Relaxed structures: Pt2Al

Films of Pt2Al with (100) faces were cut to different thicknesses. Each has the bulk's composition, and bare surfaces. The in-plane lattice was held at the bulk's, and all atoms relaxed.

The (100) surface of Pt2Al (Pnma), 5.4 Å film, relaxed in r2SCAN:
12
Lattice="4.0736 0 0 0 7.9404 0 0 0 17.8874" pbc="T T F"
Pt 1.018 5.554 6.54
Pt 3.055 7.12 7.426
Pt 1.018 3.117 7.538
Al 1.018 0.569 7.766
Al 3.055 4.558 7.847
Pt 3.055 1.696 8.728
Pt 1.018 6.244 9.159
Al 1.018 3.383 10.041
Al 3.055 7.371 10.121
Pt 3.055 4.824 10.349
Pt 1.018 0.821 10.462
Pt 3.055 2.386 11.347

The (100) surface of Pt2Al (Pnma), 5.4 Å film, relaxed in PBEsol (doubtful: this method may have relaxed the cell to another structure than the given one):
12
Lattice="4.0621 0 0 0 7.9161 0 0 0 17.8874" pbc="T T F"
Pt 1.016 6.106 6.675
Al 1.016 0.86 7.39
Pt 1.016 3.46 7.407
Al 3.047 4.818 7.813
Pt 3.047 7.384 7.947
Pt 3.047 2.089 8.538
Pt 1.016 5.827 9.349
Pt 1.016 0.532 9.941
Al 1.016 3.098 10.074
Pt 3.047 4.456 10.48
Al 3.047 7.056 10.497
Pt 3.047 1.81 11.213

The (100) surface of Pt2Al (Pnma), 8.1 Å film, relaxed in r2SCAN:
18
Lattice="4.0736 0 0 0 7.9404 0 0 0 20.5811" pbc="T T F"
Pt 1.018 6.258 6.642
Pt 1.018 3.451 7.305
Al 1.018 0.861 7.424
Al 3.055 4.897 7.525
Pt 3.055 7.415 8.151
Pt 3.055 2.148 8.634
Pt 1.018 5.678 9.205
Al 1.018 3.115 9.87
Pt 1.018 0.492 9.972
Pt 3.055 4.462 10.609
Al 3.055 7.085 10.711
Pt 3.055 1.707 11.376
Pt 1.018 6.118 11.947
Pt 1.018 3.445 12.43
Al 1.018 0.926 13.056
Al 3.055 4.831 13.157
Pt 3.055 7.421 13.276
Pt 3.055 2.288 13.939

The (100) surface of Pt2Al (Pnma), 8.1 Å film, relaxed in PBEsol:
18
Lattice="4.0621 0 0 0 7.9161 0 0 0 20.5811" pbc="T T F"
Pt 1.016 6.232 6.678
Pt 1.016 3.444 7.307
Al 1.016 0.855 7.403
Al 3.047 4.861 7.605
Pt 3.047 7.381 8.171
Pt 3.047 2.135 8.618
Pt 1.016 5.681 9.237
Al 1.016 3.117 9.857
Pt 1.016 0.503 9.961
Pt 3.047 4.461 10.62
Al 3.047 7.075 10.724
Pt 3.047 1.723 11.345
Pt 1.016 6.093 11.963
Pt 1.016 3.423 12.41
Al 1.016 0.903 12.976
Al 3.047 4.813 13.178
Pt 3.047 7.402 13.274
Pt 3.047 2.274 13.903

The (100) surface of Pt2Al (Pnma), 10.8 Å film, relaxed in r2SCAN:
24
Lattice="4.0736 0 0 0 7.9404 0 0 0 23.2749" pbc="T T F"
Pt 1.018 6.287 6.63
Pt 1.018 3.469 7.324
Al 1.018 0.895 7.365
Al 3.055 4.928 7.478
Pt 3.055 7.452 8.109
Pt 3.055 2.174 8.642
Pt 1.018 5.663 9.203
Pt 1.018 0.532 9.913
Al 1.018 3.169 9.911
Al 3.055 7.087 10.623
Pt 3.055 4.495 10.761
Pt 3.055 1.717 11.399
Pt 1.018 6.223 11.875
Pt 1.018 3.446 12.514
Al 1.018 0.854 12.652
Al 3.055 4.771 13.364
Pt 3.055 7.408 13.362
Pt 3.055 2.277 14.072
Pt 1.018 5.766 14.633
Pt 1.018 0.489 15.166
Al 1.018 3.012 15.796
Al 3.055 7.045 15.91
Pt 3.055 4.471 15.951
Pt 3.055 1.654 16.645

The (100) surface of Pt2Al (Pnma), 10.8 Å film, relaxed in PBEsol:
24
Lattice="4.0621 0 0 0 7.9161 0 0 0 23.2749" pbc="T T F"
Pt 1.016 6.254 6.665
Pt 1.016 3.455 7.337
Al 1.016 0.884 7.352
Al 3.047 4.885 7.568
Pt 3.047 7.412 8.133
Pt 3.047 2.155 8.638
Pt 1.016 5.658 9.23
Pt 1.016 0.531 9.906
Al 1.016 3.156 9.912
Al 3.047 7.075 10.648
Pt 3.047 4.484 10.761
Pt 3.047 1.727 11.382
Pt 1.016 6.189 11.893
Pt 1.016 3.432 12.514
Al 1.016 0.841 12.626
Al 3.047 4.761 13.363
Pt 3.047 7.385 13.369
Pt 3.047 2.258 14.045
Pt 1.016 5.761 14.636
Pt 1.016 0.504 15.142
Al 1.016 3.031 15.707
Pt 3.047 4.461 15.938
Al 3.047 7.033 15.923
Pt 3.047 1.662 16.609
